Relaxed structures: Cd2Mg2S3Se

Hydrostatic pressure was applied to Cd2Mg2S3Se. The atoms and the lattice relaxed at each pressure.

Cd2Mg2S3Se (Pmm2), relaxed in optPBE-vdW (VASP):
{"group": "Pmm2", "cell": {"a": 4.171, "b": 4.182, "c": 11.715}, "sites": [["Cd", "1d", 0.5, 0.5, 0.5103], ["Cd", "1d", 0.5, 0.5, 0.996], ["Mg", "1a", 0, 0, 0.2399], ["Mg", "1a", 0, 0, 0.7534], ["S", "1b", 0, 0.5, 0.8666], ["S", "1c", 0.5, 0, 0.1258], ["S", "1c", 0.5, 0, 0.6401], ["Se", "1b", 0, 0.5, 0.368]]}

Cd2Mg2S3Se (Pmm2), relaxed in r2SCAN+D4 (our DFT code):
{"group": "Pmm2", "cell": {"a": 4.12, "b": 4.129, "c": 11.55}, "sites": [["Cd", "1d", 0.5, 0.5, 0.5101], ["Cd", "1d", 0.5, 0.5, 0.9961], ["Mg", "1a", 0, 0, 0.2402], ["Mg", "1a", 0, 0, 0.7533], ["S", "1b", 0, 0.5, 0.8679], ["S", "1c", 0.5, 0, 0.1246], ["S", "1c", 0.5, 0, 0.6386], ["Se", "1b", 0, 0.5, 0.3692]]}

Cd2Mg2S3Se (Pmm2), relaxed in LDA (CP2K):
{"group": "Pmm2", "cell": {"a": 4.115, "b": 4.116, "c": 11.423}, "sites": [["Cd", "1d", 0.5, 0.5, 0.5099], ["Cd", "1d", 0.5, 0.5, 0.9961], ["Mg", "1a", 0, 0, 0.2401], ["Mg", "1a", 0, 0, 0.7534], ["S", "1b", 0, 0.5, 0.8698], ["S", "1c", 0.5, 0, 0.123], ["S", "1c", 0.5, 0, 0.6368], ["Se", "1b", 0, 0.5, 0.3708]]}

Cd2Mg2S3Se (Pmm2), at 1 GPa, relaxed in r2SCAN (our DFT code):
{"group": "Pmm2", "cell": {"a": 4.112, "b": 4.121, "c": 11.523}, "sites": [["Cd", "1d", 0.5, 0.5, 0.5101], ["Cd", "1d", 0.5, 0.5, 0.9961], ["Mg", "1a", 0, 0, 0.2402], ["Mg", "1a", 0, 0, 0.7533], ["S", "1b", 0, 0.5, 0.8678], ["S", "1c", 0.5, 0, 0.1247], ["S", "1c", 0.5, 0, 0.6386], ["Se", "1b", 0, 0.5, 0.3691]]}

Cd2Mg2S3Se (Pmm2), at 1 GPa, relaxed in PBEsol (our DFT code):
{"group": "Pmm2", "cell": {"a": 4.099, "b": 4.102, "c": 11.423}, "sites": [["Cd", "1d", 0.5, 0.5, 0.5104], ["Cd", "1d", 0.5, 0.5, 0.996], ["Mg", "1a", 0, 0, 0.2398], ["Mg", "1a", 0, 0, 0.7533], ["S", "1b", 0, 0.5, 0.869], ["S", "1c", 0.5, 0, 0.1235], ["S", "1c", 0.5, 0, 0.6377], ["Se", "1b", 0, 0.5, 0.3704]]}

Cd2Mg2S3Se (Pmm2), at 1 GPa, relaxed in optPBE-vdW (VASP):
{"group": "Pmm2", "cell": {"a": 4.147, "b": 4.158, "c": 11.633}, "sites": [["Cd", "1d", 0.5, 0.5, 0.5104], ["Cd", "1d", 0.5, 0.5, 0.996], ["Mg", "1a", 0, 0, 0.2398], ["Mg", "1a", 0, 0, 0.7534], ["S", "1b", 0, 0.5, 0.8664], ["S", "1c", 0.5, 0, 0.1259], ["S", "1c", 0.5, 0, 0.6403], ["Se", "1b", 0, 0.5, 0.3679]]}

Cd2Mg2S3Se (Pmm2), at 1 GPa, relaxed in LDA (CP2K):
{"group": "Pmm2", "cell": {"a": 4.096, "b": 4.096, "c": 11.341}, "sites": [["Cd", "1d", 0.5, 0.5, 0.0039], ["Cd", "1d", 0.5, 0.5, 0.4901], ["Mg", "1a", 0, 0, 0.2466], ["Mg", "1a", 0, 0, 0.7601], ["S", "1b", 0, 0.5, 0.3628], ["S", "1b", 0, 0.5, 0.8768], ["S", "1c", 0.5, 0, 0.1304], ["Se", "1c", 0.5, 0, 0.6294]]}

Cd2Mg2S3Se (Pmm2), at 2 GPa, relaxed in r2SCAN (our DFT code):
{"group": "Pmm2", "cell": {"a": 4.093, "b": 4.102, "c": 11.449}, "sites": [["Cd", "1d", 0.5, 0.5, 0.5102], ["Cd", "1d", 0.5, 0.5, 0.9961], ["Mg", "1a", 0, 0, 0.2401], ["Mg", "1a", 0, 0, 0.7533], ["S", "1b", 0, 0.5, 0.8677], ["S", "1c", 0.5, 0, 0.1248], ["S", "1c", 0.5, 0, 0.6388], ["Se", "1b", 0, 0.5, 0.369]]}

Cd2Mg2S3Se (Pmm2), at 2 GPa, relaxed in PBEsol (our DFT code):
{"group": "Pmm2", "cell": {"a": 4.08, "b": 4.083, "c": 11.343}, "sites": [["Cd", "1d", 0.5, 0.5, 0.5105], ["Cd", "1d", 0.5, 0.5, 0.9959], ["Mg", "1a", 0, 0, 0.2397], ["Mg", "1a", 0, 0, 0.7533], ["S", "1b", 0, 0.5, 0.8688], ["S", "1c", 0.5, 0, 0.1236], ["S", "1c", 0.5, 0, 0.638], ["Se", "1b", 0, 0.5, 0.3702]]}

Cd2Mg2S3Se (Pmm2), at 2 GPa, relaxed in optPBE-vdW (VASP):
{"group": "Pmm2", "cell": {"a": 4.126, "b": 4.137, "c": 11.553}, "sites": [["Cd", "1d", 0.5, 0.5, 0.5104], ["Cd", "1d", 0.5, 0.5, 0.996], ["Mg", "1a", 0, 0, 0.2398], ["Mg", "1a", 0, 0, 0.7534], ["S", "1b", 0, 0.5, 0.8663], ["S", "1c", 0.5, 0, 0.126], ["S", "1c", 0.5, 0, 0.6405], ["Se", "1b", 0, 0.5, 0.3677]]}

Cd2Mg2S3Se (Pmm2), at 3 GPa, relaxed in r2SCAN (our DFT code):
{"group": "Pmm2", "cell": {"a": 4.076, "b": 4.085, "c": 11.377}, "sites": [["Cd", "1d", 0.5, 0.5, 0.5103], ["Cd", "1d", 0.5, 0.5, 0.9961], ["Mg", "1a", 0, 0, 0.2401], ["Mg", "1a", 0, 0, 0.7533], ["S", "1b", 0, 0.5, 0.8675], ["S", "1c", 0.5, 0, 0.1249], ["S", "1c", 0.5, 0, 0.639], ["Se", "1b", 0, 0.5, 0.3688]]}

Cd2Mg2S3Se (Pmm2), at 3 GPa, relaxed in PBEsol (our DFT code):
{"group": "Pmm2", "cell": {"a": 4.064, "b": 4.067, "c": 11.263}, "sites": [["Cd", "1d", 0.5, 0.5, 0.5106], ["Cd", "1d", 0.5, 0.5, 0.9959], ["Mg", "1a", 0, 0, 0.2396], ["Mg", "1a", 0, 0, 0.7533], ["S", "1b", 0, 0.5, 0.8686], ["S", "1c", 0.5, 0, 0.1238], ["S", "1c", 0.5, 0, 0.6382], ["Se", "1b", 0, 0.5, 0.37]]}

Cd2Mg2S3Se (Pmm2), at 3 GPa, relaxed in optPBE-vdW (VASP):
{"group": "Pmm2", "cell": {"a": 4.107, "b": 4.117, "c": 11.475}, "sites": [["Cd", "1d", 0.5, 0.5, 0.5105], ["Cd", "1d", 0.5, 0.5, 0.996], ["Mg", "1a", 0, 0, 0.2397], ["Mg", "1a", 0, 0, 0.7534], ["S", "1b", 0, 0.5, 0.8661], ["S", "1c", 0.5, 0, 0.1261], ["S", "1c", 0.5, 0, 0.6406], ["Se", "1b", 0, 0.5, 0.3676]]}

Cd2Mg2S3Se (Pmm2), at 3 GPa, relaxed in r2SCAN+D4 (our DFT code):
{"group": "Pmm2", "cell": {"a": 4.065, "b": 4.073, "c": 11.329}, "sites": [["Cd", "1d", 0.5, 0.5, 0.5104], ["Cd", "1d", 0.5, 0.5, 0.996], ["Mg", "1a", 0, 0, 0.24], ["Mg", "1a", 0, 0, 0.7533], ["S", "1b", 0, 0.5, 0.8674], ["S", "1c", 0.5, 0, 0.125], ["S", "1c", 0.5, 0, 0.6392], ["Se", "1b", 0, 0.5, 0.3687]]}

Cd2Mg2S3Se (Pmm2), at 3 GPa, relaxed in LDA (CP2K):
{"group": "Pmm2", "cell": {"a": 4.064, "b": 4.064, "c": 11.179}, "sites": [["Cd", "1d", 0.5, 0.5, 0.004], ["Cd", "1d", 0.5, 0.5, 0.4898], ["Mg", "1a", 0, 0, 0.2467], ["Mg", "1a", 0, 0, 0.76], ["S", "1b", 0, 0.5, 0.3624], ["S", "1b", 0, 0.5, 0.8764], ["S", "1c", 0.5, 0, 0.1309], ["Se", "1c", 0.5, 0, 0.6297]]}
